Relaxed structures: CaMoO4

Films of CaMoO4 with (001) faces were cut to different thicknesses. Each has the bulk's composition, and bare surfaces. The in-plane lattice was held at the bulk's, and all atoms relaxed.

The (001) surface of CaMoO4 (I41/a), 13.8 Å film, relaxed in LDA:
30
Lattice="5.1351 0 0 0 5.1351 0 0 0 25.9916" pbc="T T F"
O 3.449 1.443 6.571
O 1.686 3.692 6.571
Ca 0 0 7.545
Mo 2.568 2.568 7.566
O 1.293 1.639 8.443
O 3.842 3.497 8.443
O 3.798 0.888 9.264
O 1.337 4.247 9.264
Mo 2.568 0 10.195
Ca 0 2.568 10.225
O 1.752 1.214 11.185
O 3.383 3.921 11.185
O 4.332 1.258 12.041
O 0.803 3.877 12.041
Mo 0 0 12.996
Ca 2.568 2.568 12.996
O 1.258 0.803 13.951
O 3.877 4.332 13.951
O 3.921 1.752 14.806
O 1.214 3.383 14.806
Ca 2.568 0 15.766
Mo 0 2.568 15.797
O 0.888 1.337 16.728
O 4.247 3.798 16.728
O 3.497 1.293 17.549
O 1.639 3.842 17.549
Ca 0 0 18.446
Mo 2.568 2.568 18.426
O 1.443 1.686 19.421
O 3.692 3.449 19.421
